Relaxed structures: CsI

In CsI, every I atom was replaced by H, Cl or Br. Each began in the structure of CsI, and the atoms and the lattice relaxed within its symmetry.

CsI (Fm-3m), relaxed in WC (SIESTA):
{"group": "Fm-3m", "cell": {"a": 7.619}, "sites": [["Cs", "4a", 0, 0, 0], ["I", "4b", 0, 0, 0.5]]}

CsH (Fm-3m), relaxed in LDA (VASP):
{"group": "Fm-3m", "cell": {"a": 6.105}, "sites": [["Cs", "4a", 0, 0, 0], ["H", "4b", 0, 0, 0.5]]}

CsCl (Fm-3m), relaxed in WC (SIESTA):
{"group": "Fm-3m", "cell": {"a": 6.89}, "sites": [["Cl", "4b", 0, 0, 0.5], ["Cs", "4a", 0, 0, 0]]}

CsBr (Fm-3m), held on the lattice of CsI, relaxed in PBEsol (Quantum ESPRESSO):
{"group": "Fm-3m", "cell": {"a": 7.632}, "sites": [["Br", "4b", 0, 0, 0.5], ["Cs", "4a", 0, 0, 0]]}

CsBr (Fm-3m), held on the lattice of CsI, relaxed in LDA (VASP):
{"group": "Fm-3m", "cell": {"a": 7.47}, "sites": [["Br", "4b", 0, 0, 0.5], ["Cs", "4a", 0, 0, 0]]}

CsBr (Fm-3m), held on the lattice of CsI, relaxed in r2SCAN (GPAW):
{"group": "Fm-3m", "cell": {"a": 7.795}, "sites": [["Br", "4b", 0, 0, 0.5], ["Cs", "4a", 0, 0, 0]]}

CsBr (Fm-3m), held on the lattice of CsI, relaxed in WC (SIESTA):
{"group": "Fm-3m", "cell": {"a": 7.619}, "sites": [["Br", "4b", 0, 0, 0.5], ["Cs", "4a", 0, 0, 0]]}
